Relaxed structures: Mg2SiO4

The crystal structure of Mg2SiO4 at 7.5 GPa was changed from Pnma to Pbam, P-3m1 or C2/m. The composition was held, and the atoms and the lattice relaxed at 7.5 GPa within each structure's symmetry.

Mg2SiO4 (Pbam), at 7.5 GPa, relaxed in r2SCAN (VASP):
{"group": "Pbam", "cell": {"a": 4.933, "b": 8.641, "c": 2.776}, "sites": [["Mg", "4h", 0.0672, 0.3174, 0.5], ["O", "4g", 0.1348, 0.8143, 0], ["O", "4h", 0.2282, 0.0485, 0.5], ["Si", "2a", 0, 0, 0]]}

Mg2SiO4 (Pbam), at 7.5 GPa, relaxed in PBE (Quantum ESPRESSO):
{"group": "Pbam", "cell": {"a": 4.989, "b": 8.74, "c": 2.807}, "sites": [["Mg", "4h", 0.0673, 0.3176, 0.5], ["O", "4g", 0.1347, 0.8148, 0], ["O", "4h", 0.228, 0.0485, 0.5], ["Si", "2a", 0, 0, 0]]}

Mg2SiO4 (P-3m1), at 7.5 GPa, relaxed in r2SCAN (VASP):
{"group": "P-3m1", "cell": {"a": 5.8, "c": 4.726}, "sites": [["Mg", "1a", 0, 0, 0], ["Mg", "3f", 0, 0.5, 0.5], ["O", "2d", "1/3", "2/3", 0.2677], ["O", "6i", 0.1857, 0.3713, 0.7762], ["Si", "2d", "1/3", "2/3", 0.9284]]}

Mg2SiO4 (P-3m1), at 7.5 GPa, relaxed in PBE (Quantum ESPRESSO):
{"group": "P-3m1", "cell": {"a": 5.872, "c": 4.772}, "sites": [["Mg", "1a", 0, 0, 0], ["Mg", "3f", 0, 0.5, 0.5], ["O", "2d", "1/3", "2/3", 0.2668], ["O", "6i", 0.1861, 0.3722, 0.7764], ["Si", "2d", "1/3", "2/3", 0.9277]]}

Mg2SiO4 (C2/m), at 7.5 GPa, relaxed in r2SCAN (VASP):
{"group": "C2/m", "cell": {"a": 10.22, "b": 5.897, "c": 4.642, "beta": 90.02}, "sites": [["Mg", "2c", 0, 0, 0.5], ["Mg", "2d", 0, 0.5, 0.5], ["Mg", "4f", 0.25, 0.25, 0.5], ["O", "4i", 0.1666, 0.5, 0.249], ["O", "4i", 0.187, 0, 0.2521], ["O", "8j", 0.0935, 0.2803, 0.7476], ["Si", "4i", 0.1666, 0.5, 0.9065]]}

Mg2SiO4 (C2/m), at 7.5 GPa, relaxed in PBE (Quantum ESPRESSO):
{"group": "C2/m", "cell": {"a": 10.351, "b": 5.98, "c": 4.687, "beta": 90.02}, "sites": [["Mg", "2c", 0, 0, 0.5], ["Mg", "2d", 0, 0.5, 0.5], ["Mg", "4f", 0.25, 0.25, 0.5], ["O", "4i", 0.1667, 0.5, 0.7535], ["O", "4i", 0.1873, 0, 0.7469], ["O", "8j", 0.0937, 0.2812, 0.2528], ["Si", "4i", 0.1667, 0.5, 0.0953]]}
